Relaxed structures: MoCrB8

A uniaxial stress strained MoCrB8 along [010]. Positive strain is tensile. Indices refer to the conventional cell of the ordered crystal (C2/m). The atoms and the rest of the lattice relaxed, so that the only stress is the imposed one.

MoCrB8 (C2/m), -1.6% uniaxial strain along [010], relaxed in PBEsol (GPAW):
{"group": "C2/m", "cell": {"a": 7.444, "b": 2.843, "c": 7.419, "beta": 98.32}, "sites": [["B", "4i", 0.0747, 0, 0.7235], ["B", "4i", 0.0763, 0.5, 0.2406], ["B", "4i", 0.2311, 0, 0.5712], ["B", "4i", 0.2332, 0.5, 0.0842], ["Cr", "2d", 0, 0.5, 0.5], ["Mo", "2a", 0, 0, 0]]}

MoCrB8 (C2/m), -0.8% uniaxial strain along [010], relaxed in PBEsol (GPAW):
{"group": "C2/m", "cell": {"a": 7.436, "b": 2.866, "c": 7.41, "beta": 98.4}, "sites": [["B", "4i", 0.0745, 0, 0.7233], ["B", "4i", 0.0757, 0.5, 0.2404], ["B", "4i", 0.2311, 0, 0.5708], ["B", "4i", 0.2329, 0.5, 0.084], ["Cr", "2d", 0, 0.5, 0.5], ["Mo", "2a", 0, 0, 0]]}

MoCrB8 (C2/m), +0.8% uniaxial strain along [010], relaxed in PBEsol (GPAW):
{"group": "C2/m", "cell": {"a": 7.419, "b": 2.912, "c": 7.395, "beta": 98.56}, "sites": [["B", "4i", 0.0739, 0, 0.723], ["B", "4i", 0.0745, 0.5, 0.24], ["B", "4i", 0.231, 0, 0.57], ["B", "4i", 0.2324, 0.5, 0.0837], ["Cr", "2d", 0, 0.5, 0.5], ["Mo", "2a", 0, 0, 0]]}

MoCrB8 (C2/m), +1.6% uniaxial strain along [010], relaxed in PBEsol (GPAW):
{"group": "C2/m", "cell": {"a": 7.409, "b": 2.935, "c": 7.387, "beta": 98.64}, "sites": [["B", "4i", 0.0735, 0, 0.7228], ["B", "4i", 0.0738, 0.5, 0.2398], ["B", "4i", 0.2309, 0, 0.5697], ["B", "4i", 0.2321, 0.5, 0.0836], ["Cr", "2d", 0, 0.5, 0.5], ["Mo", "2a", 0, 0, 0]]}

MoCrB8 (C2/m), +1.6% uniaxial strain along [010], other dimensions held, relaxed in PBEsol (GPAW):
{"group": "C2/m", "cell": {"a": 7.427, "b": 2.935, "c": 7.402, "beta": 98.49}, "sites": [["B", "4i", 0.0736, 0, 0.7229], ["B", "4i", 0.074, 0.5, 0.2398], ["B", "4i", 0.231, 0, 0.5698], ["B", "4i", 0.2322, 0.5, 0.0834], ["Cr", "2d", 0, 0.5, 0.5], ["Mo", "2a", 0, 0, 0]]}
